Relaxed structures: In2AlGaP2As2

In In2AlGaP2As2, one Al atom in 4 was replaced by Fe, Sn or Pb. All runs used one cell of 32 atoms, in which the atoms and the lattice relaxed.

In2AlGaP2As2 (Fmm2), relaxed in r2SCAN:
{"group": "Fmm2", "cell": {"a": 8.133, "b": 8.189, "c": 11.616}, "sites": [["Al", "4a", 0, 0, 0.7542], ["As", "8c", 0, 0.2495, 0.6359], ["Ga", "4a", 0, 0, 0.2533], ["In", "8b", 0.25, 0.25, 0.4957], ["P", "8d", 0.2498, 0, 0.3647]]}

Fe substituting for Al in In2AlGaP2As2 (Fmm2), 1 in 4, spin-polarized, relaxed in r2SCAN:
{"group": "Imm2", "cell": {"a": 8.188, "b": 16.267, "c": 11.594}, "sites": [["Al", "2b", 0, 0.5, 0.9969], ["Al", "4d", 0, 0.2499, 0.4957], ["As", "4c", 0.2453, 0, 0.111], ["As", "4c", 0.25, 0.5, 0.1151], ["As", "8e", 0.2496, 0.25, 0.6141], ["Fe", "2a", 0, 0, 0.992], ["Ga", "2a", 0, 0, 0.497], ["Ga", "2b", 0, 0.5, 0.4976], ["Ga", "4d", 0, 0.2508, 0.9963], ["In", "8e", 0.2491, 0.1252, 0.7554], ["In", "8e", 0.2497, 0.1243, 0.2537], ["P", "4d", 0, 0.1247, 0.3852], ["P", "4d", 0, 0.1253, 0.8877], ["P", "4d", 0, 0.3751, 0.3858], ["P", "4d", 0, 0.3757, 0.8851]]}

Fe substituting for Al in In2AlGaP2As2 (Fmm2), 1 in 4, spin-polarized, relaxed in PBEsol:
{"group": "Imm2", "cell": {"a": 8.124, "b": 16.193, "c": 11.563}, "sites": [["Al", "2b", 0, 0.5, 0.9966], ["Al", "4d", 0, 0.25, 0.4955], ["As", "4c", 0.2374, 0, 0.1079], ["As", "4c", 0.2496, 0, 0.6159], ["As", "8e", 0.2499, 0.25, 0.6147], ["Fe", "2a", 0, 0, 0.989], ["Ga", "2a", 0, 0, 0.4969], ["Ga", "2b", 0, 0.5, 0.4981], ["Ga", "4d", 0, 0.2505, 0.9952], ["In", "8e", 0.2475, 0.1252, 0.7565], ["In", "8e", 0.2492, 0.1234, 0.2531], ["P", "4d", 0, 0.1228, 0.8914], ["P", "4d", 0, 0.1244, 0.3852], ["P", "4d", 0, 0.3754, 0.3859], ["P", "4d", 0, 0.3758, 0.8842]]}

Sn substituting for Al in In2AlGaP2As2 (Fmm2), 1 in 4, relaxed in r2SCAN:
{"group": "Imm2", "cell": {"a": 8.272, "b": 16.418, "c": 11.665}, "sites": [["Al", "2a", 0, 0, 0.5033], ["Al", "4d", 0, 0.2495, 0.0043], ["As", "4c", 0.2313, 0, 0.8769], ["As", "4c", 0.2498, 0, 0.3862], ["As", "8e", 0.2498, 0.2482, 0.8872], ["Ga", "2a", 0, 0, 0.0073], ["Ga", "2b", 0, 0.5, 0.0035], ["Ga", "4d", 0, 0.249, 0.5031], ["In", "8e", 0.2471, 0.1262, 0.2495], ["In", "8e", 0.2473, 0.127, 0.7417], ["P", "4d", 0, 0.1249, 0.6107], ["P", "4d", 0, 0.1252, 0.1164], ["P", "4d", 0, 0.367, 0.6239], ["P", "4d", 0, 0.3748, 0.1142], ["Sn", "2b", 0, 0.5, 0.5009]]}

Sn substituting for Al in In2AlGaP2As2 (Fmm2), 1 in 4, relaxed in PBEsol:
{"group": "Imm2", "cell": {"a": 8.252, "b": 16.364, "c": 11.616}, "sites": [["Al", "2b", 0, 0.5, 0.9962], ["Al", "4d", 0, 0.2505, 0.4955], ["As", "4c", 0.2314, 0.5, 0.6232], ["As", "4c", 0.25, 0.5, 0.1137], ["As", "8e", 0.2499, 0.2518, 0.613], ["Ga", "2a", 0, 0, 0.4964], ["Ga", "2b", 0, 0.5, 0.4919], ["Ga", "4d", 0, 0.2507, 0.9971], ["In", "8e", 0.2471, 0.3739, 0.2506], ["In", "8e", 0.2475, 0.3729, 0.7586], ["P", "4d", 0, 0.125, 0.3857], ["P", "4d", 0, 0.1325, 0.8762], ["P", "4d", 0, 0.3748, 0.889], ["P", "4d", 0, 0.3748, 0.3831], ["Sn", "2a", 0, 0, 0.9994]]}

Pb substituting for Al in In2AlGaP2As2 (Fmm2), 1 in 4, relaxed in r2SCAN:
{"group": "Imm2", "cell": {"a": 8.268, "b": 16.468, "c": 11.695}, "sites": [["Al", "2b", 0, 0.5, 0.998], ["Al", "4d", 0, 0.2508, 0.4957], ["As", "4c", 0.2237, 0.5, 0.6281], ["As", "4c", 0.2497, 0, 0.6147], ["As", "8e", 0.2491, 0.2474, 0.1121], ["Ga", "2a", 0, 0, 0.4968], ["Ga", "2b", 0, 0.5, 0.4927], ["Ga", "4d", 0, 0.2513, 0.9957], ["In", "8e", 0.246, 0.3725, 0.7595], ["In", "8e", 0.2464, 0.3727, 0.2491], ["P", "4d", 0, 0.1253, 0.3861], ["P", "4d", 0, 0.1384, 0.8708], ["P", "4d", 0, 0.3749, 0.3833], ["P", "4d", 0, 0.3755, 0.8913], ["Pb", "2a", 0, 0, 0.9984]]}

Pb substituting for Al in In2AlGaP2As2 (Fmm2), 1 in 4, relaxed in PBEsol:
{"group": "Imm2", "cell": {"a": 8.248, "b": 16.412, "c": 11.645}, "sites": [["Al", "2b", 0, 0.5, 0.9976], ["Al", "4d", 0, 0.2507, 0.4951], ["As", "4c", 0.2212, 0.5, 0.6284], ["As", "4c", 0.2494, 0, 0.6143], ["As", "8e", 0.2494, 0.2474, 0.1122], ["Ga", "2a", 0, 0, 0.4962], ["Ga", "2b", 0, 0.5, 0.4903], ["Ga", "4d", 0, 0.2506, 0.9961], ["In", "8e", 0.2456, 0.3723, 0.7598], ["In", "8e", 0.2469, 0.3729, 0.2491], ["P", "4d", 0, 0.1251, 0.3855], ["P", "4d", 0, 0.1367, 0.8718], ["P", "4d", 0, 0.3748, 0.8914], ["P", "4d", 0, 0.3748, 0.3824], ["Pb", "2a", 0, 0, 0.0015]]}
